Relaxed structures: Au2AgSn

In Au2AgSn, every Au atom was replaced by Pd or In. Each began in the structure of Au2AgSn, and the atoms and the lattice relaxed within its symmetry.

Au2AgSn (P4/mmm), relaxed in vdW-DF3-opt2 (Quantum ESPRESSO):
{"group": "P4/mmm", "cell": {"a": 3.627, "c": 5.85}, "sites": [["Ag", "1c", 0.5, 0.5, 0], ["Au", "2g", 0, 0, 0.2412], ["Sn", "1d", 0.5, 0.5, 0.5]]}

Pd2AgSn (P4/mmm), relaxed in r2SCAN (our DFT code):
{"group": "P4/mmm", "cell": {"a": 3.355, "c": 6.021}, "sites": [["Ag", "1c", 0.5, 0.5, 0], ["Pd", "2g", 0, 0, 0.2597], ["Sn", "1d", 0.5, 0.5, 0.5]]}

Pd2AgSn (P4/mmm), relaxed in vdW-DF3-opt2 (Quantum ESPRESSO):
{"group": "P4/mmm", "cell": {"a": 3.384, "c": 5.934}, "sites": [["Ag", "1c", 0.5, 0.5, 0], ["Pd", "2g", 0, 0, 0.2548], ["Sn", "1d", 0.5, 0.5, 0.5]]}

Pd2AgSn (P4/mmm), held on the lattice of Au2AgSn, relaxed in vdW-DF3-opt2 (Quantum ESPRESSO):
{"group": "P4/mmm", "cell": {"a": 3.627, "c": 5.851}, "sites": [["Ag", "1c", 0.5, 0.5, 0], ["Pd", "2g", 0, 0, 0.254], ["Sn", "1d", 0.5, 0.5, 0.5]]}
